Relaxed structures: Mo4Se3Te5

In Mo4Se3Te5, one Se atom in 6 (site 1 of 3) was replaced by S, Br or Sb. All runs used one cell of 24 atoms, in which the atoms and the lattice relaxed.

Mo4Se3Te5 (Pm), relaxed in r2SCAN+rVV10 (VASP):
{"group": "Pm", "cell": {"a": 5.978, "b": 3.454, "c": 13.834, "beta": 90.04}, "sites": [["Mo", "1a", 0.333, 0, 0.7464], ["Mo", "1a", 0.6609, 0, 0.2565], ["Mo", "1b", 0.1719, 0.5, 0.2562], ["Mo", "1b", 0.834, 0.5, 0.7469], ["Se", "1a", 0.3319, 0, 0.3742], ["Se", "1a", 0.333, 0, 0.139], ["Se", "1b", 0.8344, 0.5, 0.3706], ["Te", "1a", 0.6661, 0, 0.8788], ["Te", "1a", 0.6671, 0, 0.6143], ["Te", "1b", 0.1663, 0.5, 0.614], ["Te", "1b", 0.1681, 0.5, 0.8793], ["Te", "1b", 0.8332, 0.5, 0.1237]]}

Mo4Se3Te5 (Pm), relaxed in rev-vdW-DF2 (VASP):
{"group": "Pm", "cell": {"a": 5.964, "b": 3.446, "c": 13.707, "beta": 90.03}, "sites": [["Mo", "1a", 0.333, 0, 0.7465], ["Mo", "1a", 0.661, 0, 0.2565], ["Mo", "1b", 0.1717, 0.5, 0.256], ["Mo", "1b", 0.8343, 0.5, 0.7471], ["Se", "1a", 0.3318, 0, 0.3763], ["Se", "1a", 0.3329, 0, 0.1364], ["Se", "1b", 0.8343, 0.5, 0.3729], ["Te", "1a", 0.6661, 0, 0.8814], ["Te", "1a", 0.6672, 0, 0.612], ["Te", "1b", 0.1665, 0.5, 0.6116], ["Te", "1b", 0.1684, 0.5, 0.882], ["Te", "1b", 0.833, 0.5, 0.1212]]}

S substituting for Se (site 1 of 3) in Mo4Se3Te5 (Pm), 1 in 6, relaxed in r2SCAN+rVV10 (VASP):
24
Lattice="-5.9639 3.4442 -0.0014 5.9639 3.4442 0.0014 -0.0075 3.4442 -13.7925" pbc="T T T"
Te 0.995 5.167 -12.131
Te -1.997 6.888 -12.126
Te 3.966 6.888 -12.12
Te 0.995 8.61 -12.131
Mo -0.995 5.168 -10.297
Mo -3.983 6.888 -10.294
Mo 1.978 6.888 -10.289
Mo -0.995 8.609 -10.297
Te -1.991 3.444 -8.462
Te -4.975 5.169 -8.456
Te 0.989 5.163 -8.454
Te -1.994 6.888 -8.458
Se 1.977 6.888 -5.186
Se -0.989 5.167 -5.139
Se 4.975 5.165 -5.138
S 1.977 3.444 -5.03
Mo 1.037 1.746 -3.551
Mo -2.023 3.444 -3.561
Mo 3.912 3.444 -3.557
Mo 1.037 5.142 -3.551
Se -3.981 3.444 -1.938
Se 1.986 3.444 -1.89
Te -0.995 1.72 -1.726
Te -0.995 5.169 -1.726

S substituting for Se (site 1 of 3) in Mo4Se3Te5 (Pm), 1 in 6, relaxed in rev-vdW-DF2 (VASP):
24
Lattice="-5.949 3.4364 -0.001 5.949 3.4364 0.001 -0.0067 3.4364 -13.6706" pbc="T T T"
Te 0.995 5.155 -12.061
Te -1.992 6.873 -12.054
Te 0.995 8.59 -12.061
Te 3.957 6.873 -12.048
Mo -0.99 5.157 -10.208
Mo -3.973 6.873 -10.205
Mo 1.974 6.873 -10.199
Mo -0.99 8.589 -10.208
Te -1.984 3.436 -8.356
Te -1.988 6.873 -8.351
Te -4.961 5.158 -8.347
Te 0.988 5.151 -8.346
Se 1.97 6.873 -5.17
Se -0.987 5.155 -5.125
Se 4.962 5.154 -5.124
S 1.971 3.436 -5.01
Mo 1.033 1.743 -3.519
Mo -2.018 3.436 -3.529
Mo 3.902 3.436 -3.527
Mo 1.033 5.13 -3.519
Se -3.972 3.436 -1.886
Se 1.98 3.436 -1.839
Te -0.993 1.715 -1.678
Te -0.993 5.157 -1.678

Br substituting for Se (site 1 of 3) in Mo4Se3Te5 (Pm), 1 in 6, relaxed in r2SCAN+rVV10 (VASP):
24
Lattice="-5.9998 3.4706 -0.0023 5.9998 3.4706 0.0023 -0.0099 3.4706 -13.8136" pbc="T T T"
Te 1.003 5.207 -12.148
Te -2.009 6.941 -12.143
Te 3.989 6.941 -12.143
Te 1.003 8.676 -12.148
Mo -1.004 5.204 -10.324
Mo -4.007 6.941 -10.318
Mo 1.995 6.941 -10.314
Mo -1.004 8.679 -10.324
Te -2.002 3.471 -8.492
Te -5.008 5.205 -8.494
Te 0.992 5.207 -8.492
Te -2.002 6.941 -8.496
Br 1.974 3.471 -5.273
Se 1.996 6.941 -5.17
Se -0.996 5.209 -5.073
Se 5.004 5.203 -5.071
Mo 1.057 1.695 -3.525
Mo -2.07 3.471 -3.518
Mo 3.943 3.471 -3.527
Mo 1.057 5.247 -3.525
Se -4.02 3.471 -1.889
Se 1.973 3.471 -1.932
Te -0.99 1.721 -1.713
Te -0.99 5.22 -1.713

Br substituting for Se (site 1 of 3) in Mo4Se3Te5 (Pm), 1 in 6, relaxed in rev-vdW-DF2 (VASP):
24
Lattice="-5.9831 3.4557 -0.0014 5.9831 3.4557 0.0014 -0.0076 3.4557 -13.6856" pbc="T T T"
Te 1.001 5.184 -12.076
Te -2.004 6.911 -12.07
Te 3.978 6.911 -12.073
Te 1.001 8.638 -12.076
Mo -0.999 5.18 -10.233
Mo -3.996 6.911 -10.225
Mo 1.991 6.911 -10.223
Mo -0.999 8.642 -10.233
Te -1.995 3.456 -8.38
Te -4.994 5.182 -8.383
Te 0.989 5.185 -8.381
Te -1.995 6.911 -8.386
Br 1.968 3.456 -5.239
Se 1.992 6.911 -5.154
Se -0.992 5.185 -5.062
Se 4.991 5.182 -5.06
Mo 1.055 1.697 -3.491
Mo -2.063 3.456 -3.485
Mo 3.931 3.456 -3.492
Mo 1.055 5.214 -3.491
Se 1.976 3.456 -1.864
Se -4.007 3.456 -1.834
Te -0.987 1.716 -1.658
Te -0.987 5.196 -1.658

Sb substituting for Se (site 1 of 3) in Mo4Se3Te5 (Pm), 1 in 6, relaxed in r2SCAN+rVV10 (VASP):
24
Lattice="-6.0248 3.4743 0.003 6.0248 3.4743 -0.003 0.0021 3.4743 -13.6928" pbc="T T T"
Te 1.016 5.212 -12.029
Te -2.009 6.949 -12.017
Te 4.014 6.949 -12.025
Te 1.016 8.686 -12.029
Mo -0.996 5.208 -10.203
Mo -4.014 6.949 -10.191
Mo 2.014 6.949 -10.196
Mo -0.996 8.689 -10.203
Te -2.001 3.474 -8.376
Te -5.016 5.214 -8.378
Te 1.008 5.209 -8.381
Te -2.002 6.949 -8.384
Sb 2.002 3.474 -5.349
Se -0.999 5.214 -5.078
Se 5.026 5.209 -5.081
Se 1.995 6.949 -5.132
Mo 1.009 1.702 -3.51
Mo -2.046 3.474 -3.531
Mo 4.022 3.474 -3.517
Mo 1.009 5.247 -3.51
Se 2.003 3.474 -1.961
Se -4 3.474 -1.886
Te -1.014 1.751 -1.675
Te -1.014 5.197 -1.675

Sb substituting for Se (site 1 of 3) in Mo4Se3Te5 (Pm), 1 in 6, relaxed in rev-vdW-DF2 (VASP):
24
Lattice="-6.0078 3.4649 0.0024 6.0078 3.4649 -0.0024 0.0009 3.4649 -13.5785" pbc="T T T"
Te 1.011 5.198 -11.97
Te -2.006 6.93 -11.956
Te 3.999 6.93 -11.967
Te 1.011 8.662 -11.97
Mo -0.995 5.192 -10.126
Mo -4.005 6.93 -10.114
Mo 2.006 6.93 -10.118
Mo -0.995 8.668 -10.126
Te -1.998 3.465 -8.278
Te -5.005 5.2 -8.282
Te 1.003 5.195 -8.284
Te -1.998 6.93 -8.288
Sb 1.997 3.465 -5.333
Se -0.994 5.201 -5.061
Se 5.013 5.194 -5.063
Se 1.99 6.93 -5.113
Mo 1.009 1.698 -3.471
Mo -2.039 3.465 -3.494
Mo 4.01 3.465 -3.479
Mo 1.009 5.232 -3.471
Se 1.999 3.465 -1.902
Se -3.989 3.465 -1.829
Te -1.01 1.745 -1.624
Te -1.01 5.185 -1.624
